Computed properties of Sn2Mo2Se3Te5 (P3m1)

This crystal was modelled from W2Mo2Se3Te5 (P3m1; itself made from MoTe2 by substitution) by replacing W by Sn.

How was it computed?
We optimised the atoms and lattice with plane-wave rev-vdW-DF2 in VASP, keeping the symmetry. We then ran MS2 (VASP) on the result.

Computing times, on virtual CPUs of a shared server
Method | k-points | One run
rev-vdW-DF2 (VASP) | 12×12×1 | 6 min on 16 CPUs
MS2 (VASP) | 12×12×1 | 17 min on 6 CPUs
HSEsol (VASP) | 7×7×1 | 12 min on 16 CPUs
One run is the wall time to compute the 12-atom cell from scratch, at fixed geometry with those k-points, plus any analysis of its bands, orbitals and charges, which differs between methods.

A machine-learned potential finds that this structure, once disturbed, distorts and gains at least 85 meV per atom. The density of states is a broadened average over interpolated bands, and can be 20% or more from the value at the Fermi level itself.

Where are the atoms?
Trigonal, P3m1 (No. 156), with a = 3.617 Å, c = 27.567 Å
Se 1c (2/3, 1/3, 0.0570), 1c (2/3, 1/3, 0.1852), 1b (1/3, 2/3, 0.9535)
Mo 1c (2/3, 1/3, 0.3580), 1c (2/3, 1/3, 0.8972)
Te 1b (1/3, 2/3, 0.2932), 1b (1/3, 2/3, 0.4226), 1b (1/3, 2/3, 0.8317), 1c (2/3, 1/3, 0.5451), 1c (2/3, 1/3, 0.7088)
Sn 1b (1/3, 2/3, 0.1209), 1b (1/3, 2/3, 0.6268)

What does the calculation predict?
Property | rev-vdW-DF2 | MS2
Formation energy (eV/atom) | −0.143 | n/a
Volume per atom (Å³) | 26.03 | n/a
Density of states within 0.4 eV of E_F (states/eV per atom) | 0.36 | 0.31

It has no band gap in rev-vdW-DF2, and the states at the Fermi level are mainly Te p and Se p.